BaCa5Sr3Mg3 (Cmm2)

This crystal was modelled from Ba2SrMg (P4/mmm) by replacing 83.3% of the Ba by Ca in an ordered pattern.

Method
The geometry is from r2SCAN (our DFT code, 500 eV cutoff) under symmetry constraints. Values from PBEsol (our DFT code) and the machine-learned potential PET-MAD-S 1.6 follow a separate relaxation.

Computing times, on virtual CPUs of a shared AMD EPYC server
Method | k-points | One run
r2SCAN (our DFT code) | 6×6×3 | 2.9 min on 1 CPU
PBEsol (our DFT code) | 6×6×3 | 1.7 min on 1 CPU
PET-MAD-S 1.6 | n/a | under 1 s on 1 CPU
One run is the wall time to compute the 12-atom cell from scratch, at fixed geometry with those k-points, plus any analysis of its bands, orbitals and charges, which differs between methods.

The density of states is a broadened average over interpolated bands, and can be 20% or more from the value at the Fermi level itself.

Properties
Property | Method and value
Formation energy (eV/atom) | r2SCAN gives −0.013, PBEsol gives −0.020, PET-MAD-S 1.6 gives −0.008
Volume per atom (Å³) | r2SCAN gives 42.18, PBEsol gives 39.71, PET-MAD-S 1.6 gives 42.36
Bulk modulus (GPa) | PBEsol gives 17, PET-MAD-S 1.6 gives 16
Density of states within 0.4 eV of E_F (states/eV per atom) | r2SCAN gives 1.03, PBEsol gives 1.13

It has no band gap in r2SCAN. Local-orbital PBEsol in the program CP2K has no result, as it failed a test of convergence.

Stability
At 0 K, r2SCAN finds no imaginary vibration at the zone centre. Its r2SCAN energy of mixing from Ba2SrMg and Ca2SrMg in the P4/mmm structure is +8 meV/atom.

Structure
{"space_group": "Cmm2 (No. 35)", "abc_angstrom": [5.813, 17.44, 9.985], "angles": [90, 90, 90], "sites": [["Mg", "2b", 0, 0.5, 0.4868], ["Mg", "4e", 0, 0.1684, 0.4899], ["Sr", "2b", 0, 0.5, 0.0143], ["Sr", "4e", 0, 0.1694, 0.0086], ["Ca", "2a", 0, 0, 0.3002], ["Ca", "4e", 0, 0.3337, 0.306], ["Ba", "2a", 0, 0, 0.706], ["Ca", "4e", 0, 0.3289, 0.6919]]}